Relaxed structures: Nb2Mo4IrPt

In Nb2Mo4IrPt, every Ir atom was replaced by Cu, Ru or Rh. Each began in the structure of Nb2Mo4IrPt, and the atoms and the lattice relaxed within its symmetry.

Nb2Mo4IrPt (Pmmm), relaxed in PBEsol:
{"group": "Pmmm", "cell": {"a": 4.992, "b": 5.0, "c": 5.021}, "sites": [["Ir", "1h", 0.5, 0.5, 0.5], ["Mo", "2j", 0.2535, 0, 0.5], ["Mo", "2o", 0.5, 0.2536, 0], ["Nb", "2r", 0, 0.5, 0.2518], ["Pt", "1a", 0, 0, 0]]}

Nb2Mo4CuPt (Pmmm), relaxed in PBEsol:
{"group": "Pmmm", "cell": {"a": 4.952, "b": 4.966, "c": 4.993}, "sites": [["Cu", "1h", 0.5, 0.5, 0.5], ["Mo", "2k", 0.2526, 0.5, 0], ["Mo", "2n", 0, 0.2516, 0.5], ["Nb", "2s", 0.5, 0, 0.251], ["Pt", "1a", 0, 0, 0]]}

Nb2Mo4RuPt (Pmmm), relaxed in PBEsol:
{"group": "Pmmm", "cell": {"a": 4.989, "b": 4.996, "c": 5.014}, "sites": [["Mo", "2j", 0.2545, 0, 0.5], ["Mo", "2o", 0.5, 0.2547, 0], ["Nb", "2r", 0, 0.5, 0.2524], ["Pt", "1a", 0, 0, 0], ["Ru", "1h", 0.5, 0.5, 0.5]]}

Nb2Mo4RhPt (Pmmm), relaxed in PBEsol:
{"group": "Pmmm", "cell": {"a": 4.982, "b": 4.994, "c": 5.023}, "sites": [["Mo", "2j", 0.2528, 0, 0.5], ["Mo", "2o", 0.5, 0.2531, 0], ["Nb", "2r", 0, 0.5, 0.2515], ["Pt", "1a", 0, 0, 0], ["Rh", "1h", 0.5, 0.5, 0.5]]}
